Crystal record: SbGaNP (Pm)

SbGaNP was built from InGaNP (Pm; itself made from GaN by substitution) by replacing In by Sb.

The geometry is from PBEsol (420 eV cutoff) under symmetry constraints. Values from the machine-learned potential PET-MAD-S 1.6 and r2SCAN follow a separate relaxation.

Computing times, on virtual CPUs of a shared Intel Xeon (Granite Rapids) server
Method | k-points | One run
PBEsol | 6×10×6 | 3.3 min on 1 CPU
r2SCAN | 6×10×6 | 2.5 min on 2 CPUs
HSE06 | 4×6×3 | 5.9 min on 2 CPUs
PET-MAD-S 1.6 | n/a | under 1 s on 1 CPU
One run is the wall time to compute the 8-atom cell from scratch, at fixed geometry with those k-points, plus any analysis of its bands, orbitals and charges, which differs between methods.

The density of states is a broadened average over interpolated bands, and can be 20% or more from the value at the Fermi level itself. The formation energy's elemental references include orthorhombic P.

The crystal is monoclinic, Pm (No. 6), with a = 5.979 Å, b = 3.549 Å, c = 6.999 Å, β = 93.9°. Its sites are N 1a (0.177, 0, 0.274), 1a (0.556, 0, 0.653); P 1b (0.074, 1/2, 0.834), 1b (0.707, 1/2, 0.290); Ga 1b (0.071, 1/2, 0.176), 1a (0.478, 0, 0.364); Sb 1b (0.509, 1/2, 0.828), 1a (0.928, 0, 0.580).

At 0 K, PET-MAD-S 1.6 finds no imaginary vibration in a supercell of 32 atoms. In PBEsol it is unstable against its elements.

Property | Method and value
Formation energy (eV/atom) | PBEsol gives 0.145, PET-MAD-S 1.6 gives 0.142, r2SCAN gives 0.154
Volume per atom (Å³) | PBEsol gives 18.52, PET-MAD-S 1.6 gives 19.12, r2SCAN gives 19.01
Bulk modulus (GPa) | PET-MAD-S 1.6 gives 68
Density of states at E_F (states/eV per atom) | PBEsol gives 0.12, r2SCAN gives 0.06

It has no band gap in PBEsol.